Relaxed structures: PtSeTe

In PtSeTe at 2 GPa, every Pt atom was replaced by Sn or Hf. Each began in the structure of PtSeTe, and the atoms and the lattice relaxed at 2 GPa within its symmetry.

SnSeTe (P3m1), at 2 GPa, relaxed in PBE+D3(BJ) (VASP):
{"group": "P3m1", "cell": {"a": 4.08, "c": 5.46}, "sites": [["Se", "1a", 0, 0, 0.3006], ["Sn", "1c", "2/3", "1/3", 0.0125], ["Te", "1b", "1/3", "2/3", 0.6869]]}

HfSeTe (P3m1), at 2 GPa, relaxed in PBE+D3(BJ) (VASP):
{"group": "P3m1", "cell": {"a": 3.738, "c": 6.221}, "sites": [["Hf", "1c", "2/3", "1/3", 0.0188], ["Se", "1a", 0, 0, 0.2644], ["Te", "1b", "1/3", "2/3", 0.7167]]}
